FeCoPtMn (Pmmm)

FeCoPtMn was derived from FeCoPtNi (Pmmm; itself made from Ni3Fe by substitution) by replacing Ni by Mn.

How was it computed?
PBEsol: plane-wave DFT (GPAW), gave the structure
SevenNet-0: machine-learned potential, relaxed for itself

Computing times, on virtual CPUs of a shared server
Method | k-points | One run
PBEsol (GPAW) | 10×10×10 | 4.3 min on 8 CPUs
SevenNet-0 | n/a | under 1 s on 1 CPU
One run is the wall time to compute the 4-atom cell from scratch, at fixed geometry with those k-points, plus any analysis of its bands, orbitals and charges, which differs between methods.

The density of states is a broadened average over interpolated bands, and can be 20% or more from the value at the Fermi level itself. The formation energy's elemental references include antiferromagnetic fcc Mn. The Fermi velocity is from interpolated bands, which at times puts it 10 to 20% too low. Bulk FeCoPtMn was computed with parallel spins. At its relaxed geometry under PBEsol, one antiparallel start ends about 115 meV per magnetic atom lower, so the moment, gap and stability given are not the ground state's.

Where are the atoms?
The crystal is orthorhombic (Pmmm). Its primitive cell in extended XYZ format, in Å:
4
Lattice="3.6402 0 0 0 3.5838 0 0 0 3.6124" pbc="T T T"
Fe 0 0 0
Co 1.82 0 1.806
Mn 0 1.792 1.806
Pt 1.82 1.792 0

What is known of its stability?
At 0 K, SevenNet-0 finds a vibration that is very soft or unstable.

What does the calculation predict?
Formation energy (eV/atom): PBEsol gives −0.023, SevenNet-0 gives −0.080
Spin moment per atom (μB): PBEsol gives 1.03
Volume per atom (Å³): PBEsol gives 11.78, SevenNet-0 gives 12.44
Bulk modulus (GPa): SevenNet-0 gives 204
Density of states at E_F (states/eV per atom): PBEsol gives 1.53
Mean Fermi velocity (10⁵ m/s): PBEsol gives 2.6

It has no band gap in PBEsol, and the states at the Fermi level are mainly Co d, Fe d and Mn d.